Relaxed structures: Y2Ti2O5S2

In Y2Ti2O5S2 at 4 GPa, every S atom was replaced by Se or Te. Each began in the structure of Y2Ti2O5S2, and the atoms and the lattice relaxed at 4 GPa within its symmetry.

Y2Ti2O5S2 (I4/mmm), at 4 GPa, relaxed in r2SCAN (VASP):
{"group": "I4/mmm", "cell": {"a": 3.748, "c": 22.685}, "sites": [["O", "2a", 0, 0, 0], ["O", "8g", 0, 0.5, 0.0999], ["S", "4e", 0, 0, 0.2055], ["Ti", "4e", 0, 0, 0.079], ["Y", "4e", 0, 0, 0.3329]]}

Y2Ti2O5Se2 (I4/mmm), at 4 GPa, relaxed in r2SCAN (VASP):
{"group": "I4/mmm", "cell": {"a": 3.784, "c": 23.392}, "sites": [["O", "2a", 0, 0, 0], ["O", "8g", 0, 0.5, 0.0959], ["Se", "4e", 0, 0, 0.2045], ["Ti", "4e", 0, 0, 0.0766], ["Y", "4e", 0, 0, 0.3402]]}

Y2Ti2O5Se2 (I4/mmm), at 4 GPa, relaxed in PBEsol (Quantum ESPRESSO):
{"group": "I4/mmm", "cell": {"a": 3.759, "c": 23.036}, "sites": [["O", "2a", 0, 0, 0], ["O", "8g", 0, 0.5, 0.0968], ["Se", "4e", 0, 0, 0.2063], ["Ti", "4e", 0, 0, 0.0775], ["Y", "4e", 0, 0, 0.3392]]}

Y2Ti2O5Te2 (I4/mmm), at 4 GPa, relaxed in r2SCAN (VASP):
{"group": "I4/mmm", "cell": {"a": 3.822, "c": 25.761}, "sites": [["O", "2a", 0, 0, 0], ["O", "8g", 0, 0.5, 0.0862], ["Te", "4e", 0, 0, 0.1977], ["Ti", "4e", 0, 0, 0.0696], ["Y", "4e", 0, 0, 0.3589]]}

Y2Ti2O5Te2 (I4/mmm), at 4 GPa, relaxed in PBEsol (Quantum ESPRESSO):
{"group": "I4/mmm", "cell": {"a": 3.811, "c": 24.773}, "sites": [["O", "2a", 0, 0, 0], ["O", "8g", 0, 0.5, 0.0886], ["Te", "4e", 0, 0, 0.2023], ["Ti", "4e", 0, 0, 0.0721], ["Y", "4e", 0, 0, 0.3557]]}
